Relaxed structures: Ag3SF2

In Ag3SF2, a fraction x of the Ag atoms was replaced by Au. Every composition used one cell of 12 atoms with 6 of these sites, and the atoms and the lattice relaxed.

Ag3SF2 (started in C2/m), relaxed in r2SCAN (our DFT code):
{"group": "Immm", "cell": {"a": 3.447, "b": 5.041, "c": 10.986}, "sites": [["Ag", "2a", 0, 0, 0], ["Ag", "4i", 0, 0, 0.3343], ["F", "4j", 0, 0.5, 0.3073], ["S", "2d", 0, 0.5, 0]]}

Ag3SF2 (C2/m), relaxed in r2SCAN-L (VASP):
{"group": "C2/m", "cell": {"a": 6.145, "b": 10.954, "c": 3.467, "beta": 124.24}, "sites": [["Ag", "2a", 0, 0, 0], ["Ag", "4g", 0, 0.3323, 0], ["F", "4h", 0, 0.1902, 0.5], ["S", "2d", 0, 0.5, 0.5]]}

Ag3SF2 (C2/m), relaxed in optB88-vdW (SIESTA):
{"group": "C2/m", "cell": {"a": 6.183, "b": 11.084, "c": 3.458, "beta": 124.0}, "sites": [["Ag", "2a", 0, 0, 0], ["Ag", "4g", 0, 0.3302, 0], ["F", "4h", 0, 0.185, 0.5], ["S", "2d", 0, 0.5, 0.5]]}

AgAu2SF2 (Immm), relaxed in PBEsol (our DFT code):
{"group": "Immm", "cell": {"a": 3.536, "b": 4.801, "c": 11.854}, "sites": [["Ag", "2a", 0, 0, 0], ["Au", "4i", 0, 0, 0.3607], ["F", "4j", 0, 0.5, 0.2541], ["S", "2d", 0, 0.5, 0]]}

AgAu2SF2 (Immm), relaxed in HSE06 (our DFT code):
{"group": "Immm", "cell": {"a": 3.581, "b": 4.992, "c": 11.713}, "sites": [["Ag", "2a", 0, 0, 0], ["Au", "4i", 0, 0, 0.3584], ["F", "4j", 0, 0.5, 0.2583], ["S", "2d", 0, 0.5, 0]]}

AgAu5S2F4 (C2/m), unstable to distortion according to a learned potential, relaxed in r2SCAN (our DFT code):
{"group": "C2/m", "cell": {"a": 6.001, "b": 11.874, "c": 6.018, "beta": 107.57}, "sites": [["Ag", "2d", 0, 0.5, 0.5], ["Au", "2a", 0, 0, 0], ["Au", "4g", 0, 0.3574, 0], ["Au", "4h", 0, 0.1398, 0.5], ["F", "8j", 0.242, 0.2571, 0.7473], ["S", "4i", 0.2412, 0, 0.7609]]}

Au3SF2 (Immm), relaxed in PBEsol (our DFT code):
{"group": "Immm", "cell": {"a": 3.519, "b": 4.677, "c": 12.25}, "sites": [["Au", "2a", 0, 0, 0], ["Au", "4i", 0, 0, 0.364], ["F", "4j", 0, 0.5, 0.2443], ["S", "2d", 0, 0.5, 0]]}

Au3SF2 (Immm), relaxed in r2SCAN (our DFT code):
{"group": "Immm", "cell": {"a": 3.56, "b": 4.715, "c": 12.174}, "sites": [["Au", "2a", 0, 0, 0], ["Au", "4i", 0, 0, 0.3618], ["F", "4j", 0, 0.5, 0.2479], ["S", "2d", 0, 0.5, 0]]}

Au3SF2 (started in Immm), relaxed in r2SCAN-L (VASP):
{"group": "C2/m", "cell": {"a": 5.975, "b": 12.102, "c": 3.606, "beta": 127.12}, "sites": [["Au", "2a", 0, 0, 0], ["Au", "4g", 0, 0.3594, 0], ["F", "4h", 0, 0.2489, 0.5], ["S", "2d", 0, 0.5, 0.5]]}

Au3SF2 (Immm), relaxed in optB88-vdW (SIESTA):
{"group": "Immm", "cell": {"a": 3.556, "b": 4.839, "c": 11.984}, "sites": [["Au", "2a", 0, 0, 0], ["Au", "4i", 0, 0, 0.3547], ["F", "4j", 0, 0.5, 0.2661], ["S", "2d", 0, 0.5, 0]]}
